Relaxed structures: Hf3Al3C5

Biaxial strain was applied to Hf3Al3C5 in the (0001) plane. Positive strain is tensile. Indices refer to the conventional cell of the ordered crystal (P63/mmc). The atoms and the rest of the lattice relaxed, so that the only stress is the imposed one.

Hf3Al3C5 (P63/mmc), -2% biaxial strain in the (0001) plane, relaxed in r2SCAN:
{"group": "P6_3/mmc", "cell": {"a": 3.252, "c": 27.656}, "sites": [["Al", "2b", 0, 0, 0.25], ["Al", "4f", "1/3", "2/3", 0.1766], ["C", "2c", "1/3", "2/3", 0.25], ["C", "4e", 0, 0, 0.1507], ["C", "4f", "1/3", "2/3", 0.0496], ["Hf", "2a", 0, 0, 0], ["Hf", "4f", "1/3", "2/3", 0.5945]]}

Hf3Al3C5 (P63/mmc), -2% biaxial strain in the (0001) plane, relaxed in PBEsol:
{"group": "P6_3/mmc", "cell": {"a": 3.241, "c": 27.537}, "sites": [["Al", "2b", 0, 0, 0.25], ["Al", "4f", "1/3", "2/3", 0.1762], ["C", "2c", "1/3", "2/3", 0.25], ["C", "4e", 0, 0, 0.1498], ["C", "4f", "1/3", "2/3", 0.0492], ["Hf", "2a", 0, 0, 0], ["Hf", "4f", "1/3", "2/3", 0.5943]]}

Hf3Al3C5 (P63/mmc), -1% biaxial strain in the (0001) plane, relaxed in r2SCAN:
{"group": "P6_3/mmc", "cell": {"a": 3.285, "c": 27.523}, "sites": [["Al", "2b", 0, 0, 0.25], ["Al", "4f", "1/3", "2/3", 0.1766], ["C", "2c", "1/3", "2/3", 0.25], ["C", "4e", 0, 0, 0.1508], ["C", "4f", "1/3", "2/3", 0.0496], ["Hf", "2a", 0, 0, 0], ["Hf", "4f", "1/3", "2/3", 0.5945]]}

Hf3Al3C5 (P63/mmc), +1% biaxial strain in the (0001) plane, relaxed in r2SCAN:
{"group": "P6_3/mmc", "cell": {"a": 3.352, "c": 27.262}, "sites": [["Al", "2b", 0, 0, 0.25], ["Al", "4f", "1/3", "2/3", 0.1765], ["C", "2c", "1/3", "2/3", 0.25], ["C", "4e", 0, 0, 0.1511], ["C", "4f", "1/3", "2/3", 0.0497], ["Hf", "2a", 0, 0, 0], ["Hf", "4f", "1/3", "2/3", 0.5944]]}

Hf3Al3C5 (P63/mmc), +2% biaxial strain in the (0001) plane, relaxed in r2SCAN:
{"group": "P6_3/mmc", "cell": {"a": 3.385, "c": 27.133}, "sites": [["Al", "2b", 0, 0, 0.25], ["Al", "4f", "1/3", "2/3", 0.1764], ["C", "2c", "1/3", "2/3", 0.25], ["C", "4e", 0, 0, 0.1513], ["C", "4f", "1/3", "2/3", 0.0498], ["Hf", "2a", 0, 0, 0], ["Hf", "4f", "1/3", "2/3", 0.5944]]}

Hf3Al3C5 (P63/mmc), +2% biaxial strain in the (0001) plane, relaxed in PBEsol:
{"group": "P6_3/mmc", "cell": {"a": 3.374, "c": 26.98}, "sites": [["Al", "2b", 0, 0, 0.25], ["Al", "4f", "1/3", "2/3", 0.1758], ["C", "2c", "1/3", "2/3", 0.25], ["C", "4e", 0, 0, 0.1504], ["C", "4f", "1/3", "2/3", 0.0495], ["Hf", "2a", 0, 0, 0], ["Hf", "4f", "1/3", "2/3", 0.5941]]}

Hf3Al3C5 (P63/mmc), +2% biaxial strain in the (0001) plane, other dimensions held, relaxed in r2SCAN:
{"group": "P6_3/mmc", "cell": {"a": 3.385, "c": 27.393}, "sites": [["Al", "2b", 0, 0, 0.25], ["Al", "4f", "1/3", "2/3", 0.1763], ["C", "2c", "1/3", "2/3", 0.25], ["C", "4e", 0, 0, 0.151], ["C", "4f", "1/3", "2/3", 0.0497], ["Hf", "2a", 0, 0, 0], ["Hf", "4f", "1/3", "2/3", 0.5942]]}

Hf3Al3C5 (P63/mmc), +2% biaxial strain in the (0001) plane, other dimensions held, relaxed in PBEsol:
{"group": "P6_3/mmc", "cell": {"a": 3.374, "c": 27.255}, "sites": [["Al", "2b", 0, 0, 0.25], ["Al", "4f", "1/3", "2/3", 0.1757], ["C", "2c", "1/3", "2/3", 0.25], ["C", "4e", 0, 0, 0.1501], ["C", "4f", "1/3", "2/3", 0.0494], ["Hf", "2a", 0, 0, 0], ["Hf", "4f", "1/3", "2/3", 0.5939]]}
